Tetragonal IrRhZnAl from first principles

This crystal was derived from IrRhZnAl (F-43m) by rearranging the Al and Zn atoms into a pattern of space group P4222.

How was it computed?
Our DFT code relaxed the cell in r2SCAN, with our DFT code's soft PAW datasets, plane waves to 500 eV, Gaussian smearing of 0.1 eV. That geometry also served for the hybrid HSE06 (our DFT code). A copy was also relaxed with PBEsol (our DFT code).

Computing times, on virtual CPUs of a shared Intel Xeon server
Method | k-points | One run
r2SCAN (our DFT code) | 5×5×5 | 7.3 min on 1 CPU
r2SCAN (VASP) | 5×5×5 | not given
PBEsol (our DFT code) | 5×5×5 | 2.5 min on 1 CPU
mTASK (VASP) | 5×5×5 | not given
HSE06 (our DFT code) | 5×5×5 | 5 min on 6 CPUs
One run is the wall time to compute the 16-atom cell from scratch, at fixed geometry with those k-points, plus any analysis of its bands, orbitals and charges, which differs between methods.

HSE06 tends to make a metal's bands too wide and its moments too large, so a GGA is often nearer to measurement. The density of states is a broadened average over interpolated bands, and can be 20% or more from the value at the Fermi level itself.

Where are the atoms?
{"space_group": "P4222 (No. 93)", "abc_angstrom": [5.977, 5.977, 5.97], "angles": [90, 90, 90], "sites": [["Al", "2d", 0.5, 0, 0], ["Al", "2a", 0, 0, 0], ["Zn", "2b", 0.5, 0.5, 0], ["Zn", "2c", 0, 0.5, 0], ["Rh", "4n", 0.2484, 0.2484, 0.25], ["Ir", "4o", 0.247, 0.247, 0.75]]}

What is known of its stability?
At 0 K, the machine-learned potential PET-OMAD-S finds no imaginary vibration at the zone centre. In r2SCAN another ordering, of space group P-43m, lies 9 meV/atom lower.

What does the calculation predict?
Property | Method and value
Formation energy (eV/atom) | r2SCAN gives −0.759, PBEsol gives −0.677
Volume per atom (Å³) | r2SCAN gives 13.33, PBEsol gives 13.23
Density of states within 0.4 eV of E_F (states/eV per atom) | r2SCAN gives 0.29, HSE06 gives 0.22, PBEsol gives 0.33

It has no band gap in r2SCAN, and the states at the Fermi level are mainly Rh d and Ir d. It has none in HSE06 either. With 7×7×7 k-points in place of 5×5×5, r2SCAN gives a density of states within 0.4 eV of E_F of 0.26 states/eV per atom.